Relaxed structures: Zn2SSe

One point defect at a time was put into Zn2SSe: S vacancy (site 2 of 4); Se-on-S antisite (site 3 of 4); S vacancy (site 4 of 4). The perfect cell has 32 atoms. Its lattice was held, and the atoms relaxed.

Zn2SSe (Pm), relaxed in HSE06:
{"group": "Pm", "cell": {"a": 6.809, "b": 3.932, "c": 12.868, "beta": 90.0}, "sites": [["S", "1a", 0.4987, 0, 0.1911], ["S", "1b", 0.0012, 0.5, 0.1897], ["S", "1b", 0.0024, 0.5, 0.6861], ["S", "1b", 0.3315, 0.5, 0.4343], ["Se", "1a", 0.1657, 0, 0.9391], ["Se", "1a", 0.4979, 0, 0.6834], ["Se", "1a", 0.8352, 0, 0.4361], ["Se", "1b", 0.6673, 0.5, 0.9392], ["Zn", "1a", 0.158, 0, 0.7478], ["Zn", "1a", 0.4908, 0, 0.4927], ["Zn", "1a", 0.4996, 0, 0.008], ["Zn", "1a", 0.8342, 0, 0.2449], ["Zn", "1b", 0.0002, 0.5, 0.0081], ["Zn", "1b", 0.0093, 0.5, 0.5025], ["Zn", "1b", 0.3323, 0.5, 0.2502], ["Zn", "1b", 0.6758, 0.5, 0.7468]]}

A neutral S vacancy (site 2 of 4) in Zn2SSe (Pm), 32-atom cell, relaxed in HSE06:
31
Lattice="-6.8086 -3.9315 -0.0003 6.8086 -3.9315 0.0003 0.0005 -3.9315 12.8678" pbc="T T T"
Se -5.836 -4.055 0.688
Se 0.973 -3.808 0.688
Se -2.296 -5.897 0.781
Se -2.333 -1.966 0.753
Zn 1.033 -7.908 3.189
Zn -2.209 -5.897 3.244
Zn 4.586 -5.897 3.233
Zn 1.033 -3.887 3.189
S 0.029 -5.897 4.018
Se -3.44 -3.937 4.061
Se 3.369 -3.926 4.061
S -0.027 -1.966 4.103
Zn 0.08 -5.897 6.386
Zn -3.389 -7.828 6.523
Zn -6.751 -5.897 6.493
Zn -3.389 -3.967 6.523
S -4.527 -5.897 7.291
S 2.338 -5.897 7.257
Se -1.065 -7.813 7.4
Se -1.065 -3.981 7.4
Zn 2.852 -5.897 9.499
Zn -4.628 -5.897 9.655
Zn -1.037 -7.571 9.943
Zn -1.037 -4.223 9.943
S -0.043 -9.829 10.435
S 3.41 -7.911 10.455
S -3.398 -7.815 10.455
Zn -0.245 -5.897 12.2
Zn 0.008 -9.829 12.775
Zn -3.518 -7.876 12.842
Zn 3.29 -7.85 12.842

A neutral S vacancy (site 2 of 4) in Zn2SSe (Pm), 32-atom cell, relaxed in PBEsol:
31
Lattice="-6.7221 -3.8817 -0.0002 6.7221 -3.8817 0.0002 0.0004 -3.8817 12.7171" pbc="T T T"
Se -5.779 -4.026 0.669
Se 0.943 -3.738 0.669
Se -2.298 -1.941 0.736
Se -2.264 -5.823 0.771
Zn 1.013 -7.814 3.147
Zn 1.013 -3.831 3.147
Zn -2.176 -5.823 3.206
Zn 4.532 -5.823 3.19
S 0.034 -5.823 3.964
Se -3.399 -3.887 4.012
Se 3.324 -3.877 4.012
S -0.03 -1.941 4.067
Zn 0.083 -5.823 6.302
Zn -6.665 -5.823 6.427
Zn -3.343 -7.729 6.452
Zn -3.343 -3.916 6.452
S -4.467 -5.823 7.209
S 2.306 -5.823 7.169
Se -1.048 -7.71 7.33
Se -1.048 -3.935 7.33
Zn 2.814 -5.823 9.39
Zn -4.563 -5.823 9.546
Zn -1.011 -7.463 9.852
Zn -1.011 -4.182 9.852
S -0.042 -9.704 10.313
S 3.372 -7.816 10.34
S -3.35 -7.711 10.34
Zn -0.259 -5.823 11.989
Zn 0.017 -9.704 12.624
Zn -3.483 -7.778 12.691
Zn 3.239 -7.749 12.691

A neutral S vacancy (site 2 of 4) in Zn2SSe (Pm), 32-atom cell, relaxed in r2SCAN:
31
Lattice="-6.7597 -3.9029 -0.0003 6.7597 -3.9029 0.0003 0.0005 -3.9029 12.8031" pbc="T T T"
Se -5.803 -4.035 0.68
Se 0.957 -3.771 0.68
Se -2.317 -1.951 0.744
Se -2.281 -5.854 0.777
Zn 1.022 -7.854 3.17
Zn -2.192 -5.854 3.226
Zn 4.554 -5.854 3.211
Zn 1.022 -3.855 3.17
S 0.03 -5.854 3.995
Se -3.416 -3.908 4.041
Se 3.344 -3.898 4.041
S -0.03 -1.951 4.09
Zn 0.082 -5.854 6.347
Zn -3.361 -7.77 6.492
Zn -6.703 -5.854 6.465
Zn -3.361 -3.938 6.492
S 2.322 -5.854 7.221
S -4.494 -5.854 7.257
Se -1.054 -7.753 7.374
Se -1.054 -3.956 7.374
Zn 2.844 -5.854 9.446
Zn -4.595 -5.854 9.608
Zn -1.019 -7.496 9.912
Zn -1.019 -4.212 9.912
S -0.044 -9.757 10.387
S 3.387 -7.855 10.406
S -3.373 -7.757 10.406
Zn -0.256 -5.854 12.094
Zn 0.01 -9.757 12.711
Zn -3.499 -7.82 12.775
Zn 3.26 -7.791 12.776

A neutral Se-on-S antisite (site 3 of 4) in Zn2SSe (Pm), 32-atom cell, relaxed in HSE06:
32
Lattice="-6.8086 -3.9315 -0.0003 6.8086 -3.9315 0.0003 0.0005 -3.9315 12.8678" pbc="T T T"
Se -2.263 -5.897 0.754
Se -5.681 -3.93 0.784
Se 1.127 -3.933 0.785
Se -2.265 -1.966 0.805
Zn 1.075 -7.863 3.245
Zn -2.208 -5.897 3.213
Zn 1.075 -3.931 3.245
Zn 4.604 -5.897 3.275
S 0.003 -5.897 4.012
S 0.019 -1.966 4.042
Se -3.414 -3.944 4.051
Se 3.395 -3.919 4.051
Zn -6.746 -5.897 6.4
Zn -0.002 -5.897 6.361
Zn -3.434 -7.804 6.496
Zn -3.434 -3.991 6.496
Se -1.12 -7.865 7.26
S -4.555 -5.897 7.281
Se 2.257 -5.897 7.282
Se -1.12 -3.93 7.26
Zn -1.13 -7.86 9.722
Zn -4.543 -5.897 9.651
Zn 2.263 -5.897 9.738
Zn -1.13 -3.935 9.722
S 0.01 -9.829 10.419
S -3.408 -7.851 10.43
S 3.401 -7.875 10.43
S -0.004 -5.897 10.451
Zn 0.008 -9.829 12.755
Zn -3.406 -7.851 12.777
Zn 3.403 -7.875 12.777
Zn -0.006 -5.897 12.781

A neutral Se-on-S antisite (site 3 of 4) in Zn2SSe (Pm), 32-atom cell, relaxed in PBEsol:
32
Lattice="-6.7221 -3.8817 -0.0002 6.7221 -3.8817 0.0002 0.0004 -3.8817 12.7171" pbc="T T T"
Se -2.235 -5.823 0.744
Se -5.609 -3.88 0.777
Se 1.113 -3.883 0.777
Se -2.236 -1.941 0.801
Zn 1.058 -7.763 3.208
Zn -2.176 -5.823 3.174
Zn 4.549 -5.823 3.241
Zn 1.058 -3.882 3.208
S 0.004 -5.823 3.965
Se -3.371 -3.895 4.005
Se 3.351 -3.869 4.006
S 0.022 -1.941 3.996
Zn -6.656 -5.823 6.321
Zn -0.002 -5.823 6.281
Zn -3.393 -7.702 6.42
Zn -3.393 -3.944 6.42
Se -1.105 -7.766 7.177
S -4.499 -5.823 7.199
Se 2.228 -5.823 7.199
Se -1.105 -3.879 7.177
Zn -4.486 -5.823 9.539
Zn -1.115 -7.76 9.612
Zn 2.234 -5.823 9.629
Zn -1.115 -3.885 9.612
S 0.01 -9.704 10.294
S -3.365 -7.75 10.306
S 3.357 -7.776 10.306
S -0.004 -5.823 10.328
Zn 0.009 -9.704 12.598
Zn -3.363 -7.75 12.621
Zn 3.359 -7.776 12.621
Zn -0.007 -5.823 12.627

A neutral Se-on-S antisite (site 3 of 4) in Zn2SSe (Pm), 32-atom cell, relaxed in r2SCAN:
32
Lattice="-6.7597 -3.9029 -0.0003 6.7597 -3.9029 0.0003 0.0005 -3.9029 12.8031" pbc="T T T"
Se -2.247 -5.854 0.751
Se -5.64 -3.901 0.782
Se 1.12 -3.904 0.783
Se -2.249 -1.951 0.803
Zn 1.066 -7.806 3.228
Zn -2.19 -5.854 3.194
Zn 1.066 -3.903 3.228
Zn 4.572 -5.854 3.258
S 0.003 -5.854 3.993
Se -3.389 -3.915 4.033
Se 3.37 -3.89 4.033
S 0.02 -1.951 4.024
Zn -0.002 -5.854 6.325
Zn -6.695 -5.854 6.365
Zn -3.411 -7.746 6.462
Zn -3.411 -3.963 6.462
Se -1.112 -7.807 7.226
S -4.523 -5.854 7.247
Se 2.241 -5.854 7.248
Se -1.112 -3.901 7.226
Zn -4.511 -5.854 9.601
Zn -1.121 -7.803 9.674
Zn 2.247 -5.854 9.69
Zn -1.121 -3.906 9.674
S 0.01 -9.757 10.368
S -3.383 -7.793 10.378
S 3.377 -7.818 10.379
S -0.004 -5.854 10.401
Zn 0.009 -9.757 12.687
Zn -3.381 -7.794 12.709
Zn 3.378 -7.818 12.709
Zn -0.006 -5.854 12.714

A neutral S vacancy (site 4 of 4) in Zn2SSe (Pm), 32-atom cell, relaxed in HSE06:
31
Lattice="-6.8086 -3.9315 -0.0003 6.8086 -3.9315 0.0003 0.0005 -3.9315 12.8678" pbc="T T T"
Zn 3.442 -3.932 0.001
Se -5.388 -3.932 0.669
Se -2.198 -5.879 0.759
Se 1.151 -3.932 0.812
Se -2.198 -1.984 0.759
Zn 1.163 -7.863 3.149
Zn -2.173 -5.905 3.227
Zn 4.636 -5.89 3.227
Zn 1.085 -3.932 3.279
S 0.046 -5.938 4.04
S 0.046 -1.925 4.04
Se -3.368 -3.932 4.067
Se 3.412 -3.932 4.096
Zn -0.012 -9.76 6.411
Zn -0.012 -5.966 6.411
Zn -3.428 -7.863 6.547
Zn 3.353 -7.863 6.504
Se -1.12 -3.932 7.243
S -4.583 -5.885 7.274
S 2.226 -5.909 7.274
Se -1.184 -7.863 7.477
Zn 2.018 -9.51 9.548
Zn 2.018 -6.216 9.548
Zn -1.087 -3.932 9.692
Zn -1.631 -7.863 10.129
S 3.397 -7.863 10.445
S -0.045 -9.826 10.473
S -0.045 -5.9 10.473
Zn -3.095 -7.863 12.258
Zn 0.093 -9.907 12.823
Zn 0.093 -5.819 12.823

A neutral S vacancy (site 4 of 4) in Zn2SSe (Pm), 32-atom cell, relaxed in PBEsol:
31
Lattice="-6.7221 -3.8817 -0.0002 6.7221 -3.8817 0.0002 0.0004 -3.8817 12.7171" pbc="T T T"
Zn 3.396 -3.882 0
Se -5.304 -3.882 0.649
Se -2.181 -5.789 0.743
Se -2.181 -1.974 0.743
Se 1.128 -3.882 0.806
Zn 1.148 -7.763 3.104
Zn -2.143 -5.828 3.188
Zn 4.579 -5.817 3.188
Zn 1.063 -3.882 3.245
S 0.046 -5.867 3.993
Se -3.326 -3.882 4.026
Se 3.369 -3.882 4.045
S 0.046 -1.896 3.993
Zn -0.006 -9.633 6.336
Zn -0.006 -5.894 6.336
Zn 3.306 -7.763 6.439
Zn -3.387 -7.763 6.47
S -4.522 -5.814 7.191
S 2.2 -5.831 7.192
Se -1.101 -3.882 7.159
Se -1.169 -7.763 7.406
Zn 2.006 -9.401 9.45
Zn 2.006 -6.126 9.45
Zn -1.075 -3.882 9.586
Zn -1.601 -7.763 10.001
S 3.366 -7.763 10.337
S -0.055 -9.689 10.351
S -0.055 -5.837 10.351
Zn -3.063 -7.763 12.069
Zn 0.086 -9.785 12.67
Zn 0.086 -5.742 12.67

A neutral S vacancy (site 4 of 4) in Zn2SSe (Pm), 32-atom cell, relaxed in r2SCAN:
31
Lattice="-6.7597 -3.9029 -0.0003 6.7597 -3.9029 0.0003 0.0005 -3.9029 12.8031" pbc="T T T"
Zn 3.419 -3.903 0
Se -5.342 -3.903 0.66
Se -2.183 -5.831 0.753
Se 1.143 -3.903 0.812
Se -2.183 -1.975 0.753
Zn 1.155 -7.806 3.127
Zn -2.157 -5.861 3.208
Zn 4.603 -5.848 3.208
Zn 1.074 -3.903 3.265
S 0.045 -5.897 4.022
S 0.045 -1.909 4.022
Se -3.344 -3.903 4.05
Se 3.388 -3.903 4.076
Zn -0.012 -9.686 6.378
Zn -0.012 -5.926 6.378
Zn -3.407 -7.806 6.512
Zn 3.328 -7.806 6.473
S 2.21 -5.866 7.24
S -4.55 -5.843 7.24
Se -1.11 -3.903 7.208
Se -1.181 -7.806 7.449
Zn 2.005 -9.438 9.503
Zn 2.005 -6.173 9.503
Zn -1.078 -3.903 9.646
Zn -1.628 -7.806 10.084
S -0.047 -9.749 10.423
S 3.379 -7.806 10.399
S -0.047 -5.862 10.423
Zn -3.069 -7.806 12.168
Zn 0.093 -9.835 12.757
Zn 0.093 -5.776 12.757
